Monoclinic Cs3RbTl2In2Te4 from first principles

Cs3RbTl2In2Te4 was derived from CsTlTe (P3m1) by making a 2 + 2 superlattice of Tl and In (10-10) planes (on the ordered crystal's own axes), then replacing 25% of the Cs by Rb in an ordered pattern.

Structure relaxed by r2SCAN in our DFT code. Also run on that structure: G0W0@r2SCAN (VASP). Relaxed separately: PBEsol (our DFT code).

Computing times, on virtual CPUs of a shared AMD EPYC server
Method | k-points | One run
r2SCAN (our DFT code) | 5×4×2 | 79 s on 2 CPUs
PBEsol (our DFT code) | 5×4×2 | 1.8 min on 1 CPU
DD-r2SCANH (our DFT code) | 3×2×1 | 71 s on 2 CPUs
HSE06 (VASP) | 3×3×1 | not given
G0W0@r2SCAN (VASP) | 3×2×1 | not given
evGW0@r2SCAN (VASP) | 3×2×1 | not given
One run is the wall time to compute the 12-atom cell from scratch, at fixed geometry with those k-points, plus any analysis of its bands, orbitals and charges, which differs between methods. One run of DD-r2SCANH (our DFT code) leaves out the run for its permittivity. Semilocal runs correct the energies, forces and stresses of HSE06 (VASP) for a coarse k-mesh, and a single run's time leaves them out.

The G0W0@r2SCAN k-mesh misses a band edge, which was reached by a step of 0.15 eV along the r2SCAN bands. Spin-orbit coupling is left out of the properties listed below, though the crystal holds Te and Tl.

data_Cs3RbTl2In2Te4
_symmetry_space_group_name_H-M 'Pm'
_symmetry_Int_Tables_number 6
_cell_length_a 6.541
_cell_length_b 4.865
_cell_length_c 16.898
_cell_angle_alpha 90
_cell_angle_beta 90.02
_cell_angle_gamma 90
loop_
_atom_site_label
_atom_site_fract_x
_atom_site_fract_y
_atom_site_fract_z
Te1 0.3943 0 0.8375
Te2 0.3789 0 0.3285
Te3 0.3747 0.5 0.5908
Te4 0.3265 0.5 0.0769
Rb1 0.9993 0 0.9885
Cs1 0.0057 0 0.502
Cs2 0.9956 0.5 0.7582
Cs3 0.9821 0.5 0.2498
In1 0.5856 0.5 0.9275
Tl1 0.5891 0.5 0.4186
In2 0.5913 0 0.6693
Tl2 0.5722 0 0.1525

At 0 K, r2SCAN finds a vibration that is very soft or unstable.

Property | Method and value
Band gap (eV) | r2SCAN gives 1.42, G0W0@r2SCAN gives 1.95, PBEsol gives 1.18
Formation energy (eV/atom) | r2SCAN gives −0.770, PBEsol gives −0.590
Volume per atom (Å³) | r2SCAN gives 44.82, PBEsol gives 42.56
Bulk modulus (GPa) | PBEsol gives 15

In r2SCAN the gap is indirect; the valence edge is mainly Te p and In s. The self-consistent evGW0@r2SCAN in the program VASP gives a band gap of 1.98 eV.